Relaxed structures: CuAlHfTiO6

In CuAlHfTiO6, every Al atom was replaced by Sc, Ga or In. Each began in the structure of CuAlHfTiO6, and the atoms and the lattice relaxed within its symmetry.

CuGaHfTiO6 (R3), held on the lattice of CuAlHfTiO6, relaxed in PBE (VASP):
{"group": "R3", "cell": {"a": 5.174, "c": 13.663}, "sites": [["Cu", "3a", 0, 0, 0.3837], ["Ga", "3a", 0, 0, 0.6429], ["Hf", "3a", 0, 0, 0.8584], ["O", "9b", 0.0118, 0.6428, 0.9095], ["O", "9b", 0.0171, 0.3926, 0.4136], ["Ti", "3a", 0, 0, 0.1457]]}
